Relaxed structures: YCrO3

Shear strain was applied to YCrO3 between [100] and [001]. The strain is the decrease of the right angle between them, in hundredths of a radian. Indices refer to the conventional cell of the ordered crystal (Pnma). Only the atoms relaxed in the strained cells.

YCrO3 (Pnma), +1.2% shear strain between [100] and [001], spin-polarized, not the ground state, relaxed in PBEsol (Quantum ESPRESSO):
{"group": "P2_1/m", "cell": {"a": 5.196, "b": 7.491, "c": 5.525, "beta": 90.69}, "sites": [["Cr", "2a", 0, 0, 0], ["Cr", "2d", 0.5, 0, 0.5], ["O", "2e", 0.1084, 0.25, 0.9647], ["O", "2e", 0.3915, 0.25, 0.4626], ["O", "4f", 0.1919, 0.5545, 0.6974], ["O", "4f", 0.3084, 0.5559, 0.1973], ["Y", "2e", 0.0187, 0.75, 0.429], ["Y", "2e", 0.4789, 0.75, 0.9294]]}

YCrO3 (Pnma), +2.4% shear strain between [100] and [001], spin-polarized, not the ground state, relaxed in PBEsol (Quantum ESPRESSO):
{"group": "P2_1/m", "cell": {"a": 5.197, "b": 7.491, "c": 5.526, "beta": 91.38}, "sites": [["Cr", "2a", 0, 0, 0], ["Cr", "2d", 0.5, 0, 0.5], ["O", "2e", 0.1084, 0.25, 0.9658], ["O", "2e", 0.3914, 0.25, 0.4614], ["O", "4f", 0.1921, 0.5538, 0.6975], ["O", "4f", 0.3087, 0.5566, 0.1971], ["Y", "2e", 0.0175, 0.75, 0.4288], ["Y", "2e", 0.4778, 0.75, 0.9296]]}

YCrO3 (Pnma), +3.6% shear strain between [100] and [001], spin-polarized, not the ground state, relaxed in PBEsol (Quantum ESPRESSO):
{"group": "P2_1/m", "cell": {"a": 5.197, "b": 7.491, "c": 5.526, "beta": 92.06}, "sites": [["Cr", "2a", 0, 0, 0], ["Cr", "2d", 0.5, 0, 0.5], ["O", "2e", 0.1085, 0.25, 0.9668], ["O", "2e", 0.3913, 0.25, 0.4603], ["O", "4f", 0.1922, 0.5532, 0.6975], ["O", "4f", 0.3089, 0.5573, 0.197], ["Y", "2e", 0.0162, 0.75, 0.4287], ["Y", "2e", 0.4767, 0.75, 0.9298]]}
